Relaxed structures: Hf3NbC2Si2

A uniaxial stress strained Hf3NbC2Si2 along [1-100]. Positive strain is tensile. The atoms and the rest of the lattice relaxed, so that the only stress is the imposed one.

Hf3NbC2Si2 (P3m1), relaxed in r2SCAN (VASP):
{"group": "P3m1", "cell": {"a": 3.246, "c": 13.139}, "sites": [["C", "1b", "1/3", "2/3", 0.0017], ["C", "1b", "1/3", "2/3", 0.4956], ["Hf", "1a", 0, 0, 0.0995], ["Hf", "1c", "2/3", "1/3", 0.5917], ["Hf", "1c", "2/3", "1/3", 0.9052], ["Nb", "1a", 0, 0, 0.4026], ["Si", "1a", 0, 0, 0.7483], ["Si", "1c", "2/3", "1/3", 0.2554]]}

Hf3NbC2Si2 (P3m1), relaxed in PBEsol (GPAW):
{"group": "P3m1", "cell": {"a": 3.22, "c": 13.175}, "sites": [["C", "1b", "1/3", "2/3", 0.0021], ["C", "1b", "1/3", "2/3", 0.4944], ["Hf", "1a", 0, 0, 0.0994], ["Hf", "1c", "2/3", "1/3", 0.5911], ["Hf", "1c", "2/3", "1/3", 0.9055], ["Nb", "1a", 0, 0, 0.4035], ["Si", "1a", 0, 0, 0.7484], ["Si", "1c", "2/3", "1/3", 0.2557]]}

Hf3NbC2Si2 (P3m1), +1.5% uniaxial strain along [1-100], relaxed in r2SCAN (VASP):
{"group": "Cm", "cell": {"a": 5.707, "b": 3.227, "c": 13.091, "beta": 90.0}, "sites": [["C", "2a", 0.1663, 0.5, 0.5044], ["C", "2a", 0.1666, 0.5, 0.9983], ["Hf", "2a", 0.3337, 0, 0.0948], ["Hf", "2a", 0.3338, 0, 0.4086], ["Hf", "2a", 0.4997, 0.5, 0.9003], ["Nb", "2a", 0.4996, 0.5, 0.5974], ["Si", "2a", 0.0037, 0, 0.2517], ["Si", "2a", 0.3298, 0, 0.7445]]}

Hf3NbC2Si2 (P3m1), +1.5% uniaxial strain along [1-100], relaxed in PBEsol (GPAW):
{"group": "Cm", "cell": {"a": 5.661, "b": 3.201, "c": 13.122, "beta": 90.0}, "sites": [["C", "2a", 0.1664, 0.5, 0.4944], ["C", "2a", 0.1666, 0.5, 0.0021], ["Hf", "2a", 0.3341, 0, 0.9055], ["Hf", "2a", 0.3342, 0, 0.5909], ["Hf", "2a", 0.4994, 0.5, 0.0996], ["Nb", "2a", 0.4991, 0.5, 0.4033], ["Si", "2a", 0.0042, 0, 0.7482], ["Si", "2a", 0.3294, 0, 0.2559]]}

Hf3NbC2Si2 (P3m1), +3% uniaxial strain along [1-100], relaxed in r2SCAN (VASP):
{"group": "Cm", "cell": {"a": 5.791, "b": 3.215, "c": 13.032, "beta": 90.01}, "sites": [["C", "2a", 0.1658, 0.5, 0.4955], ["C", "2a", 0.1666, 0.5, 0.0018], ["Hf", "2a", 0.3338, 0, 0.9053], ["Hf", "2a", 0.3338, 0, 0.5911], ["Hf", "2a", 0.4999, 0.5, 0.1], ["Nb", "2a", 0.4997, 0.5, 0.4024], ["Si", "2a", 0.0065, 0, 0.7481], ["Si", "2a", 0.3272, 0, 0.2558]]}

Hf3NbC2Si2 (P3m1), +3% uniaxial strain along [1-100], relaxed in PBEsol (GPAW):
{"group": "Cm", "cell": {"a": 5.744, "b": 3.188, "c": 13.063, "beta": 90.01}, "sites": [["C", "2a", 0.1659, 0.5, 0.4943], ["C", "2a", 0.1666, 0.5, 0.0022], ["Hf", "2a", 0.3346, 0, 0.9055], ["Hf", "2a", 0.3346, 0, 0.5907], ["Hf", "2a", 0.4991, 0.5, 0.0999], ["Nb", "2a", 0.4986, 0.5, 0.4032], ["Si", "2a", 0.0076, 0, 0.7481], ["Si", "2a", 0.3263, 0, 0.2561]]}

Hf3NbC2Si2 (P3m1), +4.5% uniaxial strain along [1-100], relaxed in r2SCAN (VASP):
{"group": "Cm", "cell": {"a": 5.876, "b": 3.205, "c": 12.966, "beta": 90.04}, "sites": [["C", "2a", 0.1651, 0.5, 0.4953], ["C", "2a", 0.1665, 0.5, 0.0019], ["Hf", "2a", 0.0004, 0, 0.1005], ["Hf", "2a", 0.3334, 0, 0.5907], ["Hf", "2a", 0.3335, 0, 0.9053], ["Nb", "2a", 0.0006, 0, 0.4022], ["Si", "2a", 0.0088, 0, 0.748], ["Si", "2a", 0.3251, 0, 0.2561]]}

Hf3NbC2Si2 (P3m1), +4.5% uniaxial strain along [1-100], relaxed in PBEsol (GPAW):
{"group": "Cm", "cell": {"a": 5.828, "b": 3.18, "c": 12.994, "beta": 90.04}, "sites": [["C", "2a", 0.1654, 0.5, 0.4941], ["C", "2a", 0.1666, 0.5, 0.0023], ["Hf", "2a", 0.3347, 0, 0.5904], ["Hf", "2a", 0.3348, 0, 0.9055], ["Hf", "2a", 0.4991, 0.5, 0.1003], ["Nb", "2a", 0.4987, 0.5, 0.403], ["Si", "2a", 0.0103, 0, 0.748], ["Si", "2a", 0.324, 0, 0.2564]]}

Hf3NbC2Si2 (P3m1), +4.5% uniaxial strain along [1-100], other dimensions held, relaxed in r2SCAN (VASP):
{"group": "Cm", "cell": {"a": 5.876, "b": 3.246, "c": 13.139, "beta": 90.0}, "sites": [["C", "2a", 0.1655, 0.5, 0.5047], ["C", "2a", 0.1665, 0.5, 0.998], ["Hf", "2a", 0.0004, 0, 0.9003], ["Hf", "2a", 0.3332, 0, 0.4102], ["Hf", "2a", 0.3333, 0, 0.0939], ["Nb", "2a", 0.0008, 0, 0.5971], ["Si", "2a", 0.0062, 0, 0.252], ["Si", "2a", 0.3273, 0, 0.7438]]}

Hf3NbC2Si2 (P3m1), +4.5% uniaxial strain along [1-100], other dimensions held, relaxed in PBEsol (GPAW):
{"group": "Cm", "cell": {"a": 5.828, "b": 3.22, "c": 13.174, "beta": 90.0}, "sites": [["C", "2a", 0.1657, 0.5, 0.5059], ["C", "2a", 0.1666, 0.5, 0.9977], ["Hf", "2a", 0.3343, 0, 0.4105], ["Hf", "2a", 0.3343, 0, 0.0936], ["Hf", "2a", 0.4994, 0.5, 0.9005], ["Nb", "2a", 0.4992, 0.5, 0.5963], ["Si", "2a", 0.0075, 0, 0.252], ["Si", "2a", 0.3264, 0, 0.7435]]}
